Relaxed structures: AlN

Biaxial strain was applied to AlN in the (001) plane. Positive strain is tensile. The atoms and the rest of the lattice relaxed, so that the only stress is the imposed one.

AlN (Fm-3m), relaxed in vdW-DF3-opt1 (Quantum ESPRESSO):
{"group": "Fm-3m", "cell": {"a": 4.056}, "sites": [["Al", "4a", 0, 0, 0], ["N", "4b", 0, 0, 0.5]]}

AlN (Fm-3m), -0.5% biaxial strain in the (001) plane, relaxed in r2SCAN (VASP):
{"group": "I4/mmm", "cell": {"a": 2.838, "c": 4.049}, "sites": [["Al", "2a", 0, 0, 0], ["N", "2b", 0, 0, 0.5]]}

AlN (Fm-3m), -0.5% biaxial strain in the (001) plane, relaxed in PBEsol (Quantum ESPRESSO):
{"group": "I4/mmm", "cell": {"a": 2.849, "c": 4.064}, "sites": [["Al", "2a", 0, 0, 0], ["N", "2b", 0, 0, 0.5]]}

AlN (Fm-3m), -0.5% biaxial strain in the (001) plane, relaxed in WC (GPAW):
{"group": "I4/mmm", "cell": {"a": 2.853, "c": 4.07}, "sites": [["Al", "2a", 0, 0, 0], ["N", "2b", 0, 0, 0.5]]}

AlN (Fm-3m), -0.5% biaxial strain in the (001) plane, relaxed in vdW-DF3-opt1 (Quantum ESPRESSO):
{"group": "I4/mmm", "cell": {"a": 2.853, "c": 4.071}, "sites": [["Al", "2a", 0, 0, 0], ["N", "2b", 0, 0, 0.5]]}

AlN (Fm-3m), +0.5% biaxial strain in the (001) plane, relaxed in r2SCAN (VASP):
{"group": "I4/mmm", "cell": {"a": 2.867, "c": 4.019}, "sites": [["Al", "2a", 0, 0, 0], ["N", "2b", 0, 0, 0.5]]}

AlN (Fm-3m), +0.5% biaxial strain in the (001) plane, relaxed in PBEsol (Quantum ESPRESSO):
{"group": "I4/mmm", "cell": {"a": 2.877, "c": 4.034}, "sites": [["Al", "2a", 0, 0, 0], ["N", "2b", 0, 0, 0.5]]}

AlN (Fm-3m), +0.5% biaxial strain in the (001) plane, relaxed in WC (GPAW):
{"group": "I4/mmm", "cell": {"a": 2.881, "c": 4.04}, "sites": [["Al", "2a", 0, 0, 0], ["N", "2b", 0, 0, 0.5]]}

AlN (Fm-3m), +0.5% biaxial strain in the (001) plane, relaxed in vdW-DF3-opt1 (Quantum ESPRESSO):
{"group": "I4/mmm", "cell": {"a": 2.882, "c": 4.041}, "sites": [["Al", "2a", 0, 0, 0], ["N", "2b", 0, 0, 0.5]]}

AlN (Fm-3m), +1% biaxial strain in the (001) plane, relaxed in r2SCAN (VASP):
{"group": "I4/mmm", "cell": {"a": 2.881, "c": 4.004}, "sites": [["Al", "2a", 0, 0, 0], ["N", "2b", 0, 0, 0.5]]}

AlN (Fm-3m), +1% biaxial strain in the (001) plane, relaxed in PBEsol (Quantum ESPRESSO):
{"group": "I4/mmm", "cell": {"a": 2.892, "c": 4.02}, "sites": [["Al", "2a", 0, 0, 0], ["N", "2b", 0, 0, 0.5]]}

AlN (Fm-3m), +1% biaxial strain in the (001) plane, relaxed in WC (GPAW):
{"group": "I4/mmm", "cell": {"a": 2.896, "c": 4.025}, "sites": [["Al", "2a", 0, 0, 0], ["N", "2b", 0, 0, 0.5]]}

AlN (Fm-3m), +1% biaxial strain in the (001) plane, relaxed in vdW-DF3-opt1 (Quantum ESPRESSO):
{"group": "I4/mmm", "cell": {"a": 2.897, "c": 4.026}, "sites": [["Al", "2a", 0, 0, 0], ["N", "2b", 0, 0, 0.5]]}

AlN (Fm-3m), +1% biaxial strain in the (001) plane, other dimensions held, relaxed in r2SCAN (VASP):
{"group": "I4/mmm", "cell": {"a": 2.881, "c": 4.034}, "sites": [["Al", "2a", 0, 0, 0], ["N", "2b", 0, 0, 0.5]]}

AlN (Fm-3m), +1% biaxial strain in the (001) plane, other dimensions held, relaxed in PBEsol (Quantum ESPRESSO):
{"group": "I4/mmm", "cell": {"a": 2.892, "c": 4.049}, "sites": [["Al", "2a", 0, 0, 0], ["N", "2b", 0, 0, 0.5]]}

AlN (Fm-3m), +1% biaxial strain in the (001) plane, other dimensions held, relaxed in WC (GPAW):
{"group": "I4/mmm", "cell": {"a": 2.896, "c": 4.055}, "sites": [["Al", "2a", 0, 0, 0], ["N", "2b", 0, 0, 0.5]]}

AlN (Fm-3m), +1% biaxial strain in the (001) plane, other dimensions held, relaxed in vdW-DF3-opt1 (Quantum ESPRESSO):
{"group": "I4/mmm", "cell": {"a": 2.897, "c": 4.056}, "sites": [["Al", "2a", 0, 0, 0], ["N", "2b", 0, 0, 0.5]]}
